Relaxed structures: Ti2CO

Films of Ti2CO with (11-20) faces were cut to different thicknesses. Each has the bulk's composition, and bare surfaces. Indices refer to the conventional cell of the ordered crystal (R-3m). On the cubic axes of the simpler crystal in which C and O aren't told apart, (11-20) is of the type {110}. The in-plane lattice was held at the bulk's, and all atoms relaxed.

The (11-20) surface of Ti2CO (R-3m), 4.5 Å film, relaxed in PBEsol (Quantum ESPRESSO):
12
Lattice="5.2961 -0.0007 0 -1.703 4.9161 0 0 0 16.0036" pbc="T T F"
C 2.648 0 6.447
O -0.852 2.458 6.624
Ti 0.894 1.234 6.666
Ti 2.699 3.682 6.666
O 0 0 8.002
Ti 3.464 1.193 8.002
C 1.797 2.458 8.002
Ti 0.129 3.722 8.002
Ti 0.894 1.234 9.337
Ti 2.699 3.682 9.337
O -0.852 2.458 9.379
C 2.648 0 9.556

The (11-20) surface of Ti2CO (R-3m), 6.0 Å film, relaxed in PBEsol (Quantum ESPRESSO):
16
Lattice="5.2961 -0.0007 0 -1.703 4.9161 0 0 0 17.5053" pbc="T T F"
C 2.648 0 6.452
O -0.852 2.458 6.636
Ti 0.894 1.22 6.687
Ti 2.699 3.696 6.687
Ti 3.45 1.201 7.923
Ti 0.143 3.715 7.923
O 0 0 7.979
C 1.797 2.458 7.976
C 2.648 0 9.529
O -0.852 2.458 9.527
Ti 0.995 1.257 9.582
Ti 2.598 3.659 9.582
Ti 3.55 1.238 10.818
Ti 0.043 3.678 10.818
O 0 0 10.869
C 1.797 2.458 11.053

The (11-20) surface of Ti2CO (R-3m), 7.5 Å film, relaxed in PBEsol (Quantum ESPRESSO):
20
Lattice="5.2961 -0.0007 0 -1.703 4.9161 0 0 0 19.0071" pbc="T T F"
C 2.648 0 6.464
O -0.852 2.458 6.633
Ti 0.879 1.215 6.702
Ti 2.714 3.701 6.702
Ti 3.453 1.207 7.902
Ti 0.14 3.708 7.902
O 0 0 8.027
C 1.797 2.458 7.969
C 2.648 0 9.504
Ti 0.997 1.239 9.504
O -0.852 2.458 9.504
Ti 2.596 3.676 9.504
O 0 0 10.98
C 1.797 2.458 11.038
Ti 3.453 1.207 11.105
Ti 0.14 3.708 11.105
Ti 0.879 1.215 12.305
Ti 2.714 3.701 12.305
O -0.852 2.458 12.374
C 2.648 0 12.543

The (11-20) surface of Ti2CO (R-3m), 9.0 Å film, relaxed in PBEsol (Quantum ESPRESSO):
24
Lattice="5.2961 -0.0007 0 -1.703 4.9161 0 0 0 20.5089" pbc="T T F"
C 2.648 0 6.454
O -0.852 2.458 6.634
Ti 0.882 1.227 6.684
Ti 2.712 3.689 6.684
Ti 3.45 1.198 7.91
Ti 0.143 3.717 7.91
O 0 0 8.017
C 1.797 2.458 7.98
C 2.648 0 9.495
Ti 0.993 1.259 9.486
O -0.852 2.458 9.53
Ti 2.6 3.656 9.486
O 0 0 10.979
Ti 3.451 1.198 11.023
C 1.797 2.458 11.014
Ti 0.142 3.717 11.023
C 2.648 0 12.529
O -0.852 2.458 12.492
Ti 0.995 1.259 12.599
Ti 2.598 3.656 12.599
Ti 3.563 1.23 13.825
Ti 0.03 3.685 13.825
O 0 0 13.875
C 1.797 2.458 14.054
